Computed properties of Ti2W3O12 (Pbcn)

Ti2W3O12 was modelled from In2W3O12 (Pbcn) by replacing In by Ti.

Method
The geometry is from r2SCAN (our DFT code, 500 eV cutoff) under symmetry constraints. Values from PBEsol (our DFT code) and the machine-learned potential CHGNet 0.3.0 follow a separate relaxation.

Computing times, on virtual CPUs of a shared AMD EPYC server
Method | k-points | One run
r2SCAN (our DFT code) | 3×4×4 | 3.5 min on 16 CPUs
r2SCAN (VASP) | 3×4×4 | not given
PBEsol (our DFT code) | 3×4×4 | 2.7 min on 12 CPUs
r2SCAN+D3(BJ)-ATM (our DFT code) | 3×4×4 | 2.1 min on 16 CPUs
HSE06 (our DFT code) | 2×2×2 | 8.6 min on 16 CPUs
CHGNet 0.3.0 | n/a | under 1 s on 1 CPU
One run is the wall time to compute the 68-atom cell from scratch, at fixed geometry with those k-points, plus any analysis of its bands, orbitals and charges, which differs between methods.

r2SCAN tends to overstate a metal's moments. r2SCAN often misses the gap of magnetic compounds like this one. The density of states is a broadened average over interpolated bands, and can be 20% or more from the value at the Fermi level itself. The spins were started parallel, and another order may lie lower.

Structure
Orthorhombic, Pbcn (No. 60), with a = 13.144 Å, b = 9.427 Å, c = 9.501 Å
O 8d (0.0673, 0.366, 0.129), 8d (0.0250, 0.183, 0.567), 8d (0.2579, 0.315, 0.013), 8d (0.3352, 0.359, 0.298), 8d (0.1403, 0.080, 0.087), 8d (0.5886, 0.084, 0.158)
Ti 8d (0.6192, 0.249, 0.031)
W 8d (0.3567, 0.393, 0.116), 4c (0, 0.475, 1/4)

Properties
Formation energy (eV/atom): r2SCAN gives −2.557, PBEsol gives −2.409
Spin moment per atom (μB): r2SCAN gives 0.12, PBEsol gives 0.11
Volume per atom (Å³): r2SCAN gives 17.31, PBEsol gives 17.25, CHGNet 0.3.0 gives 17.59
Bulk modulus (GPa): PBEsol gives 64, CHGNet 0.3.0 gives 15
Density of states within 0.4 eV of E_F (states/eV per atom): r2SCAN gives 0.27, PBEsol gives 0.38
Shear modulus (GPa): PBEsol gives 30, CHGNet 0.3.0 gives 9

It has no band gap in r2SCAN, and the states at the Fermi level are mainly Ti d and W d.

Stability
At 0 K, PBEsol finds no imaginary vibration at the zone centre.